Relaxed structures: Y2ScNbO7

Films of Y2ScNbO7 with (010) faces were cut to different thicknesses. Each has the bulk's composition, and bare surfaces. Indices refer to the conventional cell of the ordered crystal (Cm). The in-plane lattice was held at the bulk's, and all atoms relaxed.

The (010) surface of Y2ScNbO7 (Cm), 4.8 Å film, relaxed in PBE (VASP):
11
Lattice="5.4983 0 0 -1.2574 6.7126 0 0 0 16.6139" pbc="T T F"
O 0.152 5.15 6.613
O 4.033 1.644 6.733
Y 4.239 6.636 6.677
O 1.353 0.639 8.307
Nb 3.054 1.697 8.307
O 2.247 3.32 8.307
Sc 1.14 4.991 8.307
O 2.922 6.126 8.307
O 4.033 1.644 9.881
Y 4.239 6.636 9.937
O 0.152 5.15 10.001

The (010) surface of Y2ScNbO7 (Cm), 9.6 Å film, relaxed in PBE (VASP):
22
Lattice="5.4983 0 0 -1.2574 6.7126 0 0 0 21.4033" pbc="T T F"
O 3.96 1.584 6.588
O 0.127 5.127 6.568
Y 4.241 6.639 6.75
O 2.215 3.298 8.116
Nb 3.046 1.68 8.182
Sc 1.174 5.033 8.201
O 1.435 0.561 8.313
O 2.876 6.244 8.358
O 4.118 1.867 9.738
O 0.098 4.907 9.886
Y -1.223 6.694 10.186
Y -0.595 3.337 11.217
O 0.726 1.551 11.517
O 3.49 5.223 11.665
O 3.505 2.888 13.046
O 0.807 3.917 13.091
Sc 1.803 1.676 13.203
Nb 2.417 5.036 13.222
O 1.586 6.654 13.287
Y 4.87 3.283 14.654
O 0.755 1.771 14.835
O 3.332 4.94 14.815

The (010) surface of Y2ScNbO7 (Cm), 14.4 Å film, relaxed in PBE (VASP):
33
Lattice="5.4983 0 0 -1.2574 6.7126 0 0 0 26.1928" pbc="T T F"
O 3.983 1.596 6.597
O 0.126 5.11 6.582
Y 4.245 6.63 6.731
O 2.215 3.292 8.107
Nb 3.051 1.679 8.183
Sc 1.175 5.024 8.216
O 1.439 0.553 8.297
O 2.88 6.243 8.338
O 4.096 1.863 9.759
O 0.112 4.901 9.916
Y -1.216 6.693 10.145
Y -0.61 3.335 11.26
O 0.751 1.562 11.455
O 3.385 5.184 11.518
Sc 1.848 1.731 13.096
O 3.483 2.993 13.096
O 0.833 3.843 13.096
Nb 2.377 5.011 13.096
O 1.528 6.632 13.096
O 0.751 1.562 14.738
O 3.385 5.184 14.675
Y -0.61 3.335 14.933
Y -1.216 6.693 16.048
O 0.112 4.901 16.277
O 4.096 1.863 16.434
O 1.439 0.553 17.896
O 2.88 6.243 17.854
Nb 3.051 1.679 18.01
Sc 1.175 5.024 17.977
O 2.215 3.292 18.085
Y 4.245 6.63 19.462
O 3.983 1.596 19.595
O 0.126 5.11 19.611
